Relaxed structures: Zn3S2Se

Films of Zn3S2Se with (100) faces were cut to different thicknesses. Each has the bulk's composition, and bare surfaces. Indices refer to the conventional cell of the ordered crystal (Imm2). On the cubic axes of the simpler crystal in which S and Se aren't told apart, (100) is of the type {110}. The in-plane lattice was held at the bulk's, and all atoms relaxed.

The (100) surface of Zn3S2Se (Imm2), 3.9 Å film, relaxed in PBEsol (GPAW):
12
Lattice="11.5553 0 0 0 5.4422 0 0 0 14.9278" pbc="T T F"
Se 0 3.877 6.167
S 3.877 3.878 6.413
S 7.678 3.878 6.413
Zn 1.96 2.909 7.121
Zn 9.595 2.909 7.121
Zn 5.778 2.956 7.23
Zn 0 0.235 7.698
Zn 3.818 0.188 7.806
Zn 7.738 0.188 7.806
S 1.9 1.157 8.514
S 9.655 1.157 8.514
Se 5.778 1.156 8.761

The (100) surface of Zn3S2Se (Imm2), 5.8 Å film, relaxed in PBEsol (GPAW):
18
Lattice="11.5553 0 0 0 5.4422 0 0 0 16.8556" pbc="T T F"
Se 0 4.065 6.285
S 3.834 4.05 6.404
S 7.721 4.05 6.404
Zn 1.967 2.898 6.904
Zn 9.589 2.898 6.904
Zn 5.778 3.022 6.873
S 1.921 1.189 8.428
Se 5.778 1.193 8.428
S 9.634 1.189 8.428
Zn 3.787 5.208 8.428
Zn 7.768 5.208 8.428
Zn 0 5.271 8.428
Zn 1.967 2.898 9.951
Zn 9.589 2.898 9.951
Zn 5.778 3.022 9.983
S 3.834 4.05 10.452
S 7.721 4.05 10.452
Se 0 4.065 10.57

The (100) surface of Zn3S2Se (Imm2), 7.7 Å film, relaxed in PBEsol (GPAW):
24
Lattice="11.5553 0 0 0 5.4422 0 0 0 18.7834" pbc="T T F"
Se 0 4.052 6.225
S 3.839 4.053 6.385
S 7.716 4.053 6.385
Zn 1.965 2.956 6.991
Zn 9.59 2.956 6.991
Zn 5.778 3.063 6.959
Zn 0 5.384 8.247
Zn 3.791 5.283 8.32
Zn 7.764 5.283 8.32
S 1.93 1.243 8.481
Se 5.778 1.248 8.5
S 9.625 1.243 8.481
Se 0 3.969 10.284
S 3.848 3.964 10.303
S 7.708 3.964 10.303
Zn 1.986 2.562 10.463
Zn 9.569 2.562 10.463
Zn 5.778 2.663 10.537
Zn 3.813 0.235 11.793
Zn 7.743 0.235 11.793
Zn 0 0.342 11.825
S 1.938 1.332 12.398
S 9.617 1.332 12.398
Se 5.778 1.331 12.559
